Tetragonal MnCo4Ga3 from first principles

MnCo4Ga3 was modelled from FeCo4Ga3 (P4/mmm) by replacing Fe by Mn.

Method
VASP relaxed the cell in PBEsol, with PBE PAW potentials (Mn_pv, Co, Ga_d), a 500 eV cutoff, Gaussian smearing of 0.1 eV. That geometry also served for r2SCAN (GPAW). A copy was also relaxed with the machine-learned potential PET-OMat-S and SOGGA11 (VASP).

Computing times, on virtual CPUs of a shared Intel Xeon server
Method | k-points | One run
PBEsol (VASP) | 13×13×3 | not given
SOGGA11 (VASP) | 13×13×3 | not given
r2SCAN (GPAW) | 13×13×3 | 6.4 min on 8 CPUs
PET-OMat-S | n/a | under 1 s on 1 CPU
PBEsol+DMFT (w2dynamics) | 16×16×4 | not given
One run is the wall time to compute the 8-atom cell from scratch, at fixed geometry with those k-points, plus any analysis of its bands, orbitals and charges, which differs between methods. DMFT's k-points and times are for primitive cells, which can have fewer atoms, and one run covers its bands and all the iterations of its loop.

In a related crystal, the spin moment per atom still moved on a denser k-mesh. The formation energy's elemental references include antiferromagnetic fcc Mn. SOGGA11 is a GGA of the Minnesota family, which keeps the gradient expansion to second order and was otherwise fitted to molecules. The density of states is a broadened average over interpolated bands, and can be 20% or more from the value at the Fermi level itself. The spins were started parallel, and another order may lie lower.

Properties
Property | PBEsol | PET-OMat-S | r2SCAN | SOGGA11
Formation energy (eV/atom) | −0.264 | −0.229 | n/a | −0.206
Spin moment per atom (μB) | 0.57 | n/a | 0.60 | 0.58
Volume per atom (Å³) | 11.39 | 11.87 | n/a | 12.51
Bulk modulus (GPa) | n/a | 173 | n/a | n/a
Density of states at E_F (states/eV per atom) | 0.58 | n/a | 0.37 | 0.64

It has no band gap in PBEsol, and the states at the Fermi level are mainly Co d and Mn d. Dynamical mean-field theory (PBEsol+DMFT in w2dynamics; U = 7.3 eV and J = 0.88 eV on Co d; U = 6 eV and J = 0.76 eV on Mn d) describes the paramagnet at 600 K. Such results depend on U and J. The paramagnet is a metal whose carriers scatter off the localised d electrons of Mn, so no mass enhancement is given. It has unscreened d moments of up to 3.3 μB.

Stability
At 0 K, PET-OMat-S finds no imaginary vibration in a supercell of 32 atoms.

Structure
The crystal is tetragonal (P4/mmm). Its primitive cell in extended XYZ format, in Å:
8
Lattice="2.8458 0 0 0 2.8458 0 0 0 11.2516" pbc="T T T"
Mn 0 0 0
Co 1.423 1.423 1.375
Co 1.423 1.423 9.877
Co 1.423 1.423 4.215
Co 1.423 1.423 7.037
Ga 0 0 5.626
Ga 0 0 2.764
Ga 0 0 8.488